Relaxed structures: Hf3Nb2WN6

Hydrostatic pressure was applied to Hf3Nb2WN6. The atoms and the lattice relaxed at each pressure.

Hf3Nb2WN6 (Cmmm), unstable to distortion according to a learned potential, relaxed in PBEsol (VASP):
{"group": "Cmmm", "cell": {"a": 4.424, "b": 13.236, "c": 4.43}, "sites": [["Hf", "2b", 0, 0.5, 0], ["Hf", "4i", 0, 0.1661, 0], ["N", "2a", 0, 0, 0], ["N", "2c", 0, 0.5, 0.5], ["N", "4i", 0, 0.3334, 0], ["N", "4j", 0, 0.1645, 0.5], ["Nb", "4j", 0, 0.3327, 0.5], ["W", "2d", 0, 0, 0.5]]}

Hf3Nb2WN6 (Cmmm), at 5 GPa, relaxed in PBEsol (VASP):
{"group": "Cmmm", "cell": {"a": 4.401, "b": 13.171, "c": 4.407}, "sites": [["Hf", "2b", 0, 0.5, 0], ["Hf", "4i", 0, 0.1662, 0], ["N", "2a", 0, 0, 0], ["N", "2c", 0, 0.5, 0.5], ["N", "4i", 0, 0.3334, 0], ["N", "4j", 0, 0.1646, 0.5], ["Nb", "4j", 0, 0.3327, 0.5], ["W", "2d", 0, 0, 0.5]]}

Hf3Nb2WN6 (Cmmm), at 10 GPa, relaxed in PBEsol (VASP):
{"group": "Cmmm", "cell": {"a": 4.381, "b": 13.109, "c": 4.386}, "sites": [["Hf", "2b", 0, 0.5, 0], ["Hf", "4i", 0, 0.1662, 0], ["N", "2a", 0, 0, 0], ["N", "2c", 0, 0.5, 0.5], ["N", "4i", 0, 0.3334, 0], ["N", "4j", 0, 0.1647, 0.5], ["Nb", "4j", 0, 0.3327, 0.5], ["W", "2d", 0, 0, 0.5]]}

Hf3Nb2WN6 (Cmmm), at 20 GPa, relaxed in PBEsol (VASP):
{"group": "Cmmm", "cell": {"a": 4.343, "b": 12.998, "c": 4.347}, "sites": [["Hf", "2b", 0, 0.5, 0], ["Hf", "4i", 0, 0.1663, 0], ["N", "2a", 0, 0, 0], ["N", "2c", 0, 0.5, 0.5], ["N", "4i", 0, 0.3334, 0], ["N", "4j", 0, 0.1648, 0.5], ["Nb", "4j", 0, 0.3326, 0.5], ["W", "2d", 0, 0, 0.5]]}
